Relaxed structures: Ir4Ni

In Ir4Ni, one Ni atom in 7 was replaced by Cu or Ag. All runs used one cell of 35 atoms, in which the atoms and the lattice relaxed.

Ir4Ni (R-3m), relaxed in HISS:
{"group": "R-3m", "cell": {"a": 2.678, "c": 31.971}, "sites": [["Ir", "6c", 0, 0, 0.2013], ["Ir", "6c", 0, 0, 0.3965], ["Ni", "3a", 0, 0, 0]]}

Ir4Ni (R-3m), relaxed in HSE06:
{"group": "R-3m", "cell": {"a": 2.688, "c": 32.108}, "sites": [["Ir", "6c", 0, 0, 0.2012], ["Ir", "6c", 0, 0, 0.3965], ["Ni", "3a", 0, 0, 0]]}

Cu substituting for Ni in Ir4Ni (R-3m), 1 in 7, relaxed in r2SCAN:
{"group": "R-3", "cell": {"a": 7.143, "c": 32.323}, "sites": [["Cu", "3a", 0, 0, 0], ["Ir", "6c", 0, 0, 0.2011], ["Ir", "6c", 0, 0, 0.3964], ["Ir", "18f", 0.0466, 0.2377, 0.2702], ["Ir", "18f", 0.0474, 0.2381, 0.4657], ["Ir", "18f", 0.0476, 0.2381, 0.8679], ["Ir", "18f", 0.0482, 0.2406, 0.0639], ["Ni", "18f", 0.046, 0.2375, 0.6667]]}

Cu substituting for Ni in Ir4Ni (R-3m), 1 in 7, relaxed in PBEsol:
{"group": "R-3", "cell": {"a": 7.114, "c": 32.234}, "sites": [["Cu", "3a", 0, 0, 0], ["Ir", "6c", 0, 0, 0.2011], ["Ir", "6c", 0, 0, 0.3967], ["Ir", "18f", 0.0468, 0.2378, 0.2699], ["Ir", "18f", 0.0476, 0.2381, 0.4657], ["Ir", "18f", 0.0477, 0.2381, 0.8678], ["Ir", "18f", 0.0482, 0.2402, 0.064], ["Ni", "18f", 0.0455, 0.2367, 0.6666]]}

Cu substituting for Ni in Ir4Ni (R-3m), 1 in 7, relaxed in r2SCAN+rVV10:
{"group": "R-3", "cell": {"a": 7.122, "c": 32.225}, "sites": [["Cu", "3a", 0, 0, 0], ["Ir", "6c", 0, 0, 0.2011], ["Ir", "6c", 0, 0, 0.3964], ["Ir", "18f", 0.0466, 0.8089, 0.2702], ["Ir", "18f", 0.0474, 0.8093, 0.4656], ["Ir", "18f", 0.0476, 0.8095, 0.8679], ["Ir", "18f", 0.0482, 0.8078, 0.0638], ["Ni", "18f", 0.046, 0.8085, 0.6667]]}

Cu substituting for Ni in Ir4Ni (R-3m), 1 in 7, relaxed in HISS:
{"group": "R-3", "cell": {"a": 7.088, "c": 32.046}, "sites": [["Cu", "3a", 0, 0, 0], ["Ir", "6c", 0, 0, 0.2011], ["Ir", "6c", 0, 0, 0.3963], ["Ir", "18f", 0.0462, 0.2379, 0.2704], ["Ir", "18f", 0.0469, 0.2385, 0.4658], ["Ir", "18f", 0.047, 0.2381, 0.8681], ["Ir", "18f", 0.0482, 0.2423, 0.0643], ["Ni", "18f", 0.0479, 0.2394, 0.6668]]}

Cu substituting for Ni in Ir4Ni (R-3m), 1 in 7, relaxed in HSE06:
{"group": "R-3", "cell": {"a": 7.114, "c": 32.174}, "sites": [["Cu", "3a", 0, 0, 0], ["Ir", "6c", 0, 0, 0.2011], ["Ir", "6c", 0, 0, 0.3963], ["Ir", "18f", 0.0462, 0.8085, 0.2704], ["Ir", "18f", 0.047, 0.8086, 0.4657], ["Ir", "18f", 0.0471, 0.809, 0.868], ["Ir", "18f", 0.0482, 0.8063, 0.0642], ["Ni", "18f", 0.047, 0.8085, 0.6667]]}

Ag substituting for Ni in Ir4Ni (R-3m), 1 in 7, relaxed in r2SCAN:
{"group": "R-3", "cell": {"a": 7.153, "c": 32.539}, "sites": [["Ag", "3a", 0, 0, 0], ["Ir", "6c", 0, 0, 0.2011], ["Ir", "6c", 0, 0, 0.3967], ["Ir", "18f", 0.0453, 0.2374, 0.27], ["Ir", "18f", 0.0474, 0.2381, 0.8676], ["Ir", "18f", 0.0484, 0.2383, 0.466], ["Ir", "18f", 0.049, 0.245, 0.0656], ["Ni", "18f", 0.0417, 0.2319, 0.6667]]}

Ag substituting for Ni in Ir4Ni (R-3m), 1 in 7, relaxed in PBEsol:
{"group": "R-3", "cell": {"a": 7.124, "c": 32.441}, "sites": [["Ag", "3a", 0, 0, 0], ["Ir", "6c", 0, 0, 0.2011], ["Ir", "6c", 0, 0, 0.397], ["Ir", "18f", 0.0456, 0.8081, 0.2697], ["Ir", "18f", 0.0476, 0.8094, 0.8676], ["Ir", "18f", 0.0486, 0.8103, 0.466], ["Ir", "18f", 0.0489, 0.8048, 0.0656], ["Ni", "18f", 0.0412, 0.8101, 0.6667]]}

Ag substituting for Ni in Ir4Ni (R-3m), 1 in 7, relaxed in r2SCAN+rVV10:
{"group": "R-3", "cell": {"a": 7.132, "c": 32.439}, "sites": [["Ag", "3a", 0, 0, 0], ["Ir", "6c", 0, 0, 0.2011], ["Ir", "6c", 0, 0, 0.3967], ["Ir", "18f", 0.0454, 0.8079, 0.2701], ["Ir", "18f", 0.0474, 0.8093, 0.8676], ["Ir", "18f", 0.0484, 0.8101, 0.466], ["Ir", "18f", 0.0489, 0.8042, 0.0655], ["Ni", "18f", 0.0418, 0.8098, 0.6667]]}

Ag substituting for Ni in Ir4Ni (R-3m), 1 in 7, relaxed in HISS:
{"group": "R-3", "cell": {"a": 7.099, "c": 32.244}, "sites": [["Ag", "3a", 0, 0, 0], ["Ir", "6c", 0, 0, 0.201], ["Ir", "6c", 0, 0, 0.3967], ["Ir", "18f", 0.0453, 0.8077, 0.2703], ["Ir", "18f", 0.0468, 0.8084, 0.868], ["Ir", "18f", 0.0476, 0.8088, 0.4661], ["Ir", "18f", 0.0489, 0.8024, 0.0658], ["Ni", "18f", 0.0448, 0.8099, 0.6668]]}

Ag substituting for Ni in Ir4Ni (R-3m), 1 in 7, relaxed in HSE06:
{"group": "R-3", "cell": {"a": 7.126, "c": 32.375}, "sites": [["Ag", "3a", 0, 0, 0], ["Ir", "6c", 0, 0, 0.201], ["Ir", "6c", 0, 0, 0.3966], ["Ir", "18f", 0.0453, 0.8078, 0.2703], ["Ir", "18f", 0.0469, 0.8087, 0.8679], ["Ir", "18f", 0.0478, 0.8092, 0.4661], ["Ir", "18f", 0.0489, 0.8027, 0.0657], ["Ni", "18f", 0.0444, 0.8098, 0.6668]]}
